Relaxed structures: InGa2AlO6

In InGa2AlO6, one Al atom in 4 was replaced by Mg or Zn. All runs used one cell of 40 atoms, in which the atoms and the lattice relaxed.

Zn substituting for Al in InGa2AlO6 (R3), 1 in 4, spin-polarized, relaxed in PBE (VASP):
{"group": "R3", "cell": {"a": 10.331, "c": 13.781}, "sites": [["Al", "9b", 0, 0.5008, 0.6474], ["Ga", "3a", 0, 0, 0.1465], ["Ga", "3a", 0, 0, 0.8563], ["Ga", "9b", 0.0029, 0.5044, 0.1468], ["Ga", "9b", 0.0047, 0.5016, 0.8566], ["In", "3a", 0, 0, 0.3618], ["In", "9b", 0.0012, 0.4995, 0.3623], ["O", "9b", 0.0091, 0.3411, 0.583], ["O", "9b", 0.0139, 0.8303, 0.5763], ["O", "9b", 0.0325, 0.6834, 0.0786], ["O", "9b", 0.0328, 0.1824, 0.0822], ["O", "9b", 0.1507, 0.4675, 0.0827], ["O", "9b", 0.1561, 0.0173, 0.7552], ["O", "9b", 0.157, 0.6668, 0.5815], ["O", "9b", 0.1638, 0.1519, 0.2462], ["Zn", "3a", 0, 0, 0.6394]]}
